Relaxed structures: GaBiO4

In GaBiO4, one O atom in 16 (next to 1 Bi and 2 Ga) was replaced by N, S or Cl. All runs used one cell of 24 atoms, in which the atoms and the lattice relaxed.

N substituting for O (next to 1 Bi and 2 Ga) in GaBiO4 (Cmmm), 1 in 16, spin-polarized, relaxed in r2SCAN (VASP):
{"group": "Imm2", "cell": {"a": 6.708, "b": 12.958, "c": 6.6}, "sites": [["Bi", "2a", 0, 0, 0.0057], ["Bi", "2b", 0, 0.5, 0.9977], ["Bi", "4d", 0, 0.2497, 0.9995], ["Ga", "4d", 0, 0.1286, 0.4991], ["Ga", "4d", 0, 0.3749, 0.4999], ["N", "2a", 0, 0, 0.6805], ["O", "2a", 0, 0, 0.3151], ["O", "2b", 0, 0.5, 0.3141], ["O", "2b", 0, 0.5, 0.683], ["O", "4d", 0, 0.2503, 0.3152], ["O", "4d", 0, 0.2515, 0.6848], ["O", "8e", 0.2049, 0.3751, 0.0006], ["O", "8e", 0.2066, 0.1262, 0.0011]]}

N substituting for O (next to 1 Bi and 2 Ga) in GaBiO4 (Cmmm), 1 in 16, spin-polarized, relaxed in PBEsol (VASP):
{"group": "Imm2", "cell": {"a": 6.721, "b": 12.982, "c": 6.599}, "sites": [["Bi", "2a", 0, 0, 0.9957], ["Bi", "2b", 0, 0.5, 0.0019], ["Bi", "4d", 0, 0.2497, 0.0001], ["Ga", "4d", 0, 0.1285, 0.5001], ["Ga", "4d", 0, 0.375, 0.4999], ["N", "2a", 0, 0, 0.3221], ["O", "2a", 0, 0, 0.6842], ["O", "2b", 0, 0.5, 0.3179], ["O", "2b", 0, 0.5, 0.6844], ["O", "4d", 0, 0.2501, 0.6832], ["O", "4d", 0, 0.2517, 0.3162], ["O", "8e", 0.2051, 0.3751, 0.999], ["O", "8e", 0.2068, 0.1261, 0.9997]]}

S substituting for O (next to 1 Bi and 2 Ga) in GaBiO4 (Cmmm), 1 in 16, relaxed in r2SCAN (VASP) (doubtful: the result may have an error that comes from the set-up or the analysis):
{"group": "Imm2", "cell": {"a": 6.665, "b": 13.215, "c": 6.763}, "sites": [["Bi", "2a", 0, 0, 0.9615], ["Bi", "2b", 0, 0.5, 0.0027], ["Bi", "4d", 0, 0.2492, 0.0074], ["Ga", "4d", 0, 0.145, 0.5127], ["Ga", "4d", 0, 0.3773, 0.5], ["O", "2a", 0, 0, 0.6672], ["O", "2b", 0, 0.5, 0.3178], ["O", "2b", 0, 0.5, 0.6883], ["O", "4d", 0, 0.2534, 0.3188], ["O", "4d", 0, 0.2579, 0.6917], ["O", "8e", 0.2036, 0.3722, 0.0115], ["O", "8e", 0.2061, 0.1273, 0.9851], ["S", "2a", 0, 0, 0.3148]]}

S substituting for O (next to 1 Bi and 2 Ga) in GaBiO4 (Cmmm), 1 in 16, relaxed in PBEsol (VASP) (doubtful: the result may have an error that comes from the set-up or the analysis):
{"group": "Imm2", "cell": {"a": 6.664, "b": 13.256, "c": 6.765}, "sites": [["Bi", "2a", 0, 0, 0.9602], ["Bi", "2b", 0, 0.5, 0.0031], ["Bi", "4d", 0, 0.2492, 0.0079], ["Ga", "4d", 0, 0.1459, 0.5133], ["Ga", "4d", 0, 0.3777, 0.5007], ["O", "2a", 0, 0, 0.6637], ["O", "2b", 0, 0.5, 0.3194], ["O", "2b", 0, 0.5, 0.6875], ["O", "4d", 0, 0.2539, 0.3201], ["O", "4d", 0, 0.2583, 0.6913], ["O", "8e", 0.2043, 0.3723, 0.0107], ["O", "8e", 0.2063, 0.1271, 0.9849], ["S", "2a", 0, 0, 0.3171]]}

Cl substituting for O (next to 1 Bi and 2 Ga) in GaBiO4 (Cmmm), 1 in 16, relaxed in r2SCAN (VASP) (doubtful: the result may have an error that comes from the set-up or the analysis):
{"group": "Imm2", "cell": {"a": 6.632, "b": 13.216, "c": 6.864}, "sites": [["Bi", "2a", 0, 0, 0.9414], ["Bi", "2b", 0, 0.5, 0.0042], ["Bi", "4d", 0, 0.2495, 0.0116], ["Cl", "2a", 0, 0, 0.2983], ["Ga", "4d", 0, 0.15, 0.5207], ["Ga", "4d", 0, 0.3807, 0.503], ["O", "2a", 0, 0, 0.6513], ["O", "2b", 0, 0.5, 0.3216], ["O", "2b", 0, 0.5, 0.6861], ["O", "4d", 0, 0.2541, 0.3213], ["O", "4d", 0, 0.2624, 0.6962], ["O", "8e", 0.2032, 0.124, 0.9838], ["O", "8e", 0.21, 0.3699, 0.0141]]}

Cl substituting for O (next to 1 Bi and 2 Ga) in GaBiO4 (Cmmm), 1 in 16, relaxed in PBEsol (VASP) (doubtful: the result may have an error that comes from the set-up or the analysis):
{"group": "Imm2", "cell": {"a": 6.633, "b": 13.236, "c": 6.857}, "sites": [["Bi", "2a", 0, 0, 0.9408], ["Bi", "2b", 0, 0.5, 0.0045], ["Bi", "4d", 0, 0.2494, 0.0118], ["Cl", "2a", 0, 0, 0.2989], ["Ga", "4d", 0, 0.1497, 0.5208], ["Ga", "4d", 0, 0.3806, 0.5037], ["O", "2a", 0, 0, 0.6486], ["O", "2b", 0, 0.5, 0.3222], ["O", "2b", 0, 0.5, 0.6868], ["O", "4d", 0, 0.2541, 0.3225], ["O", "4d", 0, 0.2622, 0.6953], ["O", "8e", 0.2039, 0.1241, 0.9837], ["O", "8e", 0.2098, 0.3708, 0.0137]]}
